Computed properties of Ta2FeCoPt4 (Cmmm)

Ta2FeCoPt4 was derived from TaCoNi2 (I4/mmm) by replacing 50% of the Co by Fe in an ordered pattern, then replacing Ni by Pt.

We optimised the atoms and lattice with plane-wave r2SCAN in our DFT code, keeping the symmetry. For comparison we relaxed it with the hybrid HSE06 (our DFT code) and PBEsol (our DFT code).

Computing times, on virtual CPUs of a shared Intel Xeon server
Method | k-points | One run
r2SCAN (our DFT code) | 9×9×7 | 2.9 min on 2 CPUs
PBEsol (our DFT code) | 9×9×7 | 3.1 min on 2 CPUs
rMS-RPBEl (VASP) | 9×9×7 | not given
r2SCAN (our DFT code, second run) | 9×9×7 | 2.2 min on 2 CPUs
HSE06 (our DFT code) | 7×7×6 | 1.7 min on 12 CPUs
PBEsol+DMFT (w2dynamics) | 8×8×6 | not given
One run is the wall time to compute the 8-atom cell from scratch, at fixed geometry with those k-points, plus any analysis of its bands, orbitals and charges, which differs between methods. DMFT's k-points and times are for primitive cells, which can have fewer atoms, and one run covers its bands and all the iterations of its loop.

r2SCAN tends to overstate a metal's moments. HSE06 tends to make a metal's bands too wide and its moments too large, so a GGA is often nearer to measurement. The density of states is a broadened average over interpolated bands, and can be 20% or more from the value at the Fermi level itself. Bulk Ta2FeCoPt4 was computed with parallel spins. At its relaxed geometry under PBEsol, the lower of two antiparallel starts ends about 50 meV per magnetic atom higher, and no other order was tried.

The crystal is orthorhombic (Cmmm). Its primitive cell in fractional coordinates:
a, b, c = 4.806, 4.806, 5.456 Å; α, β, γ = 90°, 90°, 69.11°
Fe 0.5 0.5 0
Co 0 0 0.5
Pt 0 0.5 0.7487
Pt 0.5 0 0.2513
Pt 0.5 0 0.7487
Pt 0 0.5 0.2513
Ta 0 0 0
Ta 0.5 0.5 0.5

At 0 K, r2SCAN finds no imaginary vibration at the zone centre.

Property | Method and value
Formation energy (eV/atom) | r2SCAN gives −0.604, HSE06 gives −0.747, PBEsol gives −0.576
Spin moment per atom (μB) | r2SCAN gives 0.51, HSE06 gives 0.57, PBEsol gives 0.42
Volume per atom (Å³) | r2SCAN gives 14.71, HSE06 gives 14.83, PBEsol gives 14.37
Bulk modulus (GPa) | PBEsol gives 273
Density of states at E_F (states/eV per atom) | r2SCAN gives 0.48, HSE06 gives 0.21, PBEsol gives 0.66
Shear modulus (GPa) | PBEsol gives 134

It has no band gap in r2SCAN. It has none in HSE06 either. The force field EAM disagrees on the shear modulus, giving 55 GPa. Dynamical mean-field theory (PBEsol+DMFT in w2dynamics; U = 7.3 eV and J = 0.88 eV on Co d; U = 6.6 eV and J = 0.82 eV on Fe d) describes the paramagnet at 600 K. Such results depend on U and J. The paramagnet is a bad metal, in which d electrons of Fe scatter too strongly to form quasiparticles, so it has no mass enhancement. It has unscreened d moments of up to 2.1 μB.